Relaxed structures: PtSeTe

In PtSeTe, every Pt atom was replaced by Zr, Mo or Sn. Each began in the structure of PtSeTe, and the atoms and the lattice relaxed within its symmetry.

PtSeTe (C2/m), relaxed in rVV10 (our DFT code):
{"group": "C2/m", "cell": {"a": 12.669, "b": 3.977, "c": 6.861, "beta": 121.57}, "sites": [["Pt", "2a", 0, 0, 0], ["Pt", "2d", 0, 0.5, 0.5], ["Se", "4i", 0.1148, 0.5, 0.2801], ["Te", "4i", 0.1373, 0, 0.7967]]}

PtSeTe (C2/m), relaxed in optB88-vdW (VASP):
{"group": "C2/m", "cell": {"a": 12.592, "b": 3.945, "c": 6.808, "beta": 121.63}, "sites": [["Pt", "2a", 0, 0, 0], ["Pt", "2d", 0, 0.5, 0.5], ["Se", "4i", 0.1145, 0.5, 0.2801], ["Te", "4i", 0.1376, 0, 0.7977]]}

PtSeTe (C2/m), relaxed in vdW-DF3-opt1 (Quantum ESPRESSO):
{"group": "C2/m", "cell": {"a": 12.256, "b": 3.915, "c": 6.772, "beta": 122.1}, "sites": [["Pt", "2a", 0, 0, 0], ["Pt", "2d", 0, 0.5, 0.5], ["Se", "4i", 0.1155, 0.5, 0.2803], ["Te", "4i", 0.1416, 0, 0.8006]]}

PtSeTe (C2/m), relaxed in r2SCAN+rVV10 (our DFT code):
{"group": "C2/m", "cell": {"a": 12.568, "b": 3.893, "c": 6.706, "beta": 121.58}, "sites": [["Pt", "2a", 0, 0, 0], ["Pt", "2d", 0, 0.5, 0.5], ["Se", "4i", 0.1126, 0.5, 0.2799], ["Te", "4i", 0.1366, 0, 0.7982]]}

ZrSeTe (C2/m), relaxed in rVV10 (our DFT code):
{"group": "C2/m", "cell": {"a": 14.624, "b": 3.893, "c": 6.78, "beta": 115.31}, "sites": [["Se", "4i", 0.1169, 0.5, 0.2762], ["Te", "4i", 0.1416, 0, 0.7961], ["Zr", "2a", 0, 0, 0], ["Zr", "2d", 0, 0.5, 0.5]]}

ZrSeTe (C2/m), relaxed in r2SCAN+rVV10 (our DFT code):
{"group": "C2/m", "cell": {"a": 14.625, "b": 3.871, "c": 6.73, "beta": 115.43}, "sites": [["Se", "4i", 0.1144, 0.5, 0.275], ["Te", "4i", 0.1391, 0, 0.7954], ["Zr", "2a", 0, 0, 0], ["Zr", "2d", 0, 0.5, 0.5]]}

ZrSeTe (C2/m), relaxed in optB88-vdW (CP2K):
{"group": "C2/m", "cell": {"a": 14.779, "b": 3.887, "c": 6.762, "beta": 114.72}, "sites": [["Se", "4i", 0.1145, 0.5, 0.2732], ["Te", "4i", 0.139, 0, 0.7925], ["Zr", "2a", 0, 0, 0], ["Zr", "2d", 0, 0.5, 0.5]]}

MoSeTe (C2/m), unstable to distortion according to a learned potential, relaxed in rVV10 (our DFT code):
{"group": "C2/m", "cell": {"a": 15.036, "b": 3.444, "c": 5.96, "beta": 109.74}, "sites": [["Mo", "2a", 0, 0, 0], ["Mo", "2d", 0, 0.5, 0.5], ["Se", "4i", 0.1179, 0.5, 0.2673], ["Te", "4i", 0.137, 0, 0.7822]]}

MoSeTe (C2/m), unstable to distortion according to a learned potential, relaxed in optB88-vdW (VASP):
{"group": "C2/m", "cell": {"a": 15.063, "b": 3.416, "c": 5.912, "beta": 109.65}, "sites": [["Mo", "2a", 0, 0, 0], ["Mo", "2d", 0, 0.5, 0.5], ["Se", "4i", 0.1169, 0.5, 0.2669], ["Te", "4i", 0.1356, 0, 0.7821]]}

MoSeTe (C2/m), unstable to distortion according to a learned potential, relaxed in vdW-DF3-opt1 (Quantum ESPRESSO):
{"group": "C2/m", "cell": {"a": 14.918, "b": 3.37, "c": 5.83, "beta": 109.42}, "sites": [["Mo", "2a", 0, 0, 0], ["Mo", "2d", 0, 0.5, 0.5], ["Se", "4i", 0.1176, 0.5, 0.2668], ["Te", "4i", 0.1374, 0, 0.7827]]}

MoSeTe (C2/m), unstable to distortion according to a learned potential, relaxed in r2SCAN+rVV10 (our DFT code):
{"group": "C2/m", "cell": {"a": 15.05, "b": 3.39, "c": 5.869, "beta": 109.64}, "sites": [["Mo", "2a", 0, 0, 0], ["Mo", "2d", 0, 0.5, 0.5], ["Se", "4i", 0.1156, 0.5, 0.2662], ["Te", "4i", 0.1342, 0, 0.7818]]}

SnSeTe (C2/m), relaxed in rVV10 (our DFT code):
{"group": "C2/m", "cell": {"a": 13.13, "b": 4.231, "c": 7.348, "beta": 119.22}, "sites": [["Se", "4i", 0.1366, 0.5, 0.2946], ["Sn", "2a", 0, 0, 0], ["Sn", "2d", 0, 0.5, 0.5], ["Te", "4i", 0.1604, 0, 0.8108]]}

SnSeTe (C2/m), relaxed in optB88-vdW (CP2K):
{"group": "C2/m", "cell": {"a": 13.246, "b": 4.232, "c": 7.353, "beta": 119.01}, "sites": [["Se", "4i", 0.1348, 0.5, 0.2924], ["Sn", "2a", 0, 0, 0], ["Sn", "2d", 0, 0.5, 0.5], ["Te", "4i", 0.1587, 0, 0.8092]]}

SnSeTe (C2/m), held on the lattice of PtSeTe, relaxed in rVV10 (our DFT code):
{"group": "C2/m", "cell": {"a": 12.67, "b": 3.977, "c": 6.861, "beta": 121.56}, "sites": [["Se", "4i", 0.1454, 0.5, 0.3139], ["Sn", "2a", 0, 0, 0], ["Sn", "2d", 0, 0.5, 0.5], ["Te", "4i", 0.1623, 0, 0.8175]]}

SnSeTe (C2/m), held on the lattice of PtSeTe, relaxed in r2SCAN+rVV10 (our DFT code):
{"group": "C2/m", "cell": {"a": 12.559, "b": 3.893, "c": 6.707, "beta": 121.58}, "sites": [["Se", "4i", 0.1419, 0.5, 0.3101], ["Sn", "2a", 0, 0, 0], ["Sn", "2d", 0, 0.5, 0.5], ["Te", "4i", 0.1603, 0, 0.8171]]}

SnSeTe (C2/m), held on the lattice of PtSeTe, relaxed in optB88-vdW (CP2K):
{"group": "C2/m", "cell": {"a": 12.974, "b": 3.949, "c": 6.801, "beta": 120.22}, "sites": [["Se", "4i", 0.1424, 0.5, 0.3093], ["Sn", "2a", 0, 0, 0], ["Sn", "2d", 0, 0.5, 0.5], ["Te", "4i", 0.1601, 0, 0.815]]}
